Relaxed structures: InSbSeTe2

The amount of Mg in InSbSeTe2 was varied, by putting it in place of one Sb atom in cells of 35 and 20 atoms. In each cell the atoms and the lattice relaxed.

InSbSeTe2 (R3m), relaxed in LDA (CP2K):
{"group": "R3m", "cell": {"a": 4.166, "c": 28.632}, "sites": [["In", "3a", 0, 0, 0.3944], ["Sb", "3a", 0, 0, 0.607], ["Se", "3a", 0, 0, 0.0035], ["Te", "3a", 0, 0, 0.2138], ["Te", "3a", 0, 0, 0.7813]]}

Mg substituting for Sb in InSbSeTe2 (R3m), 14.3% Mg, relaxed in rev-vdW-DF2 (VASP):
{"group": "R3", "cell": {"a": 11.089, "c": 29.207}, "sites": [["In", "3a", 0, 0, 0.251], ["In", "9b", 0.0488, 0.8134, 0.9191], ["In", "9b", 0.1441, 0.43, 0.2512], ["Mg", "3a", 0, 0, 0.4697], ["Sb", "9b", 0.0535, 0.8112, 0.1292], ["Sb", "9b", 0.1399, 0.4254, 0.4626], ["Se", "3a", 0, 0, 0.8612], ["Se", "9b", 0.0453, 0.8198, 0.5247], ["Se", "9b", 0.1406, 0.4268, 0.8606], ["Te", "3a", 0, 0, 0.0704], ["Te", "3a", 0, 0, 0.6405], ["Te", "9b", 0.0462, 0.8075, 0.7367], ["Te", "9b", 0.0468, 0.8093, 0.3055], ["Te", "9b", 0.144, 0.426, 0.6398], ["Te", "9b", 0.1474, 0.4352, 0.073]]}

Mg substituting for Sb in InSbSeTe2 (R3m), 14.3% Mg, relaxed in LDA (CP2K):
{"group": "R3", "cell": {"a": 10.941, "c": 28.603}, "sites": [["In", "3a", 0, 0, 0.8919], ["In", "9b", 0.0473, 0.2367, 0.5582], ["In", "9b", 0.1452, 0.7145, 0.891], ["Mg", "3a", 0, 0, 0.6746], ["Sb", "9b", 0.0475, 0.2405, 0.3468], ["Sb", "9b", 0.1448, 0.7199, 0.6801], ["Se", "3a", 0, 0, 0.2817], ["Se", "9b", 0.0473, 0.2396, 0.9485], ["Se", "9b", 0.1517, 0.712, 0.2838], ["Te", "3a", 0, 0, 0.0729], ["Te", "3a", 0, 0, 0.5018], ["Te", "9b", 0.0459, 0.2333, 0.7374], ["Te", "9b", 0.0505, 0.2395, 0.1698], ["Te", "9b", 0.1409, 0.7129, 0.0732], ["Te", "9b", 0.1427, 0.7135, 0.5036]]}

Mg substituting for Sb in InSbSeTe2 (R3m), 25% Mg, relaxed in rev-vdW-DF2 (VASP):
{"group": "R3m", "cell": {"a": 8.311, "c": 29.715}, "sites": [["In", "3a", 0, 0, 0.8925], ["In", "9b", 0.0073, 0.5036, 0.8932], ["Mg", "3a", 0, 0, 0.1128], ["Sb", "9b", 0.0058, 0.5029, 0.1049], ["Se", "3a", 0, 0, 0.5028], ["Se", "9b", 0.1741, 0.3483, 0.8353], ["Te", "3a", 0, 0, 0.2841], ["Te", "3a", 0, 0, 0.7137], ["Te", "9b", 0.0117, 0.5059, 0.7173], ["Te", "9b", 0.167, 0.334, 0.614]]}
